Relaxed structures: BN

Sheets with different numbers of (0001) layers were taken from layered BN, stacked as in the bulk. Each sheet stands free in vacuum, and its atoms and in-plane lattice relaxed.

A sheet of BN (P-6m2), 1 layer, relaxed in r2SCAN+rVV10 (VASP):
2
Lattice="2.5013 0 0 -1.2507 2.1662 0 0 0 13" pbc="T T F"
B 0 0 6.5
N 1.251 0.722 6.5

A sheet of BN (P-6m2), 2 layers, relaxed in r2SCAN+rVV10 (VASP):
4
Lattice="2.5016 0 0 -1.2508 2.1665 0 0 0 16.2392" pbc="T T F"
B 0 0 6.474
N 1.251 0.722 6.473
B 1.251 0.722 9.765
N 0 1.444 9.767

A sheet of BN (P-6m2), 3 layers, relaxed in r2SCAN+rVV10 (VASP):
6
Lattice="2.5018 0 0 -1.2509 2.1666 0 0 0 19.4785" pbc="T T F"
B 0 0 6.468
N 1.251 0.722 6.466
B 1.251 0.722 9.739
N 0 1.444 9.739
B 0 0 13.011
N 1.251 0.722 13.012

A sheet of BN (P-6m2), 5 layers, relaxed in r2SCAN+rVV10 (VASP):
10
Lattice="2.5019 0 0 -1.2509 2.1667 0 0 0 25.957" pbc="T T F"
B 0 0 6.447
N 1.251 0.722 6.446
B 1.251 0.722 9.718
N 0 1.444 9.718
B 0 0 12.979
N 1.251 0.722 12.979
B 1.251 0.722 16.239
N 0 1.444 16.239
B 0 0 19.51
N 1.251 0.722 19.511
